Computed properties of CsYTe2 (P-3m1)

CsYTe2 was built from LiYTe2 (P-3m1) by replacing Li by Cs.

How was it computed?
Structure relaxed by r2SCAN in the program VASP. Also run on that structure: the hybrid HSE06 (VASP). Relaxed separately: PBEsol (VASP).

Computing times, on virtual CPUs of a shared AMD EPYC server
Method | k-points | One run
r2SCAN (VASP) | 7×7×4 | not given
PBEsol (VASP) | 7×7×4 | not given
rSCAN (GPAW) | 7×7×4 | 2.3 min on 6 CPUs
SCAN+rVV10 (VASP) | 7×7×4 | not given
HSE06 (VASP) | 4×4×2 | not given
TPSSh (VASP) | 4×4×2 | not given
One run is the wall time to compute the 4-atom cell from scratch, at fixed geometry with those k-points, plus any analysis of its bands, orbitals and charges, which differs between methods.

Spin-orbit coupling is left out of the properties listed below, though the crystal holds Te. For the thermal conductivity, force constants were fitted to randomly displaced supercells, with k-meshes of their own, for the phonons' Boltzmann equation with three-phonon, four-phonon and isotope scattering. The crystal is perfect, ordered and at its 0 K volume, and conduction and scattering by electrons are left out. With r2SCAN or PBEsol, half of about 90 measured crystals came within a fifth and nine in ten within a factor of 2, not counting the softest and most anharmonic, for which no value is given. Where no program gave Born charges under r2SCAN, PBEsol's were used, which in eleven tests changed a value by up to 4%. A learned potential lacks long-range dipole forces, and is typically 10 to 25% from DFT.

Where are the atoms?
Trigonal, P-3m1 (No. 164), with a = 4.521 Å, c = 9.088 Å
Cs 1a (0, 0, 0)
Y 1b (0, 0, 1/2)
Te 2d (1/3, 2/3, 0.312)

What does the calculation predict?
Property | Method and value
Band gap (eV) | r2SCAN gives 1.73, HSE06 gives 2.09, PBEsol gives 1.16
Formation energy (eV/atom) | r2SCAN gives −1.655, PBEsol gives −1.377
Volume per atom (Å³) | r2SCAN gives 40.22, PBEsol gives 38.29
Mean lattice thermal conductivity at 300 K (W/(m K)) | r2SCAN gives 1.88, PBEsol gives 1.72
Mean static permittivity | PBEsol gives 13.6

In r2SCAN the gap is indirect; the valence edge is mainly Te p; the conduction edge is mainly Y d.

What is known of its stability?
At 0 K, r2SCAN finds no imaginary vibration at the zone centre.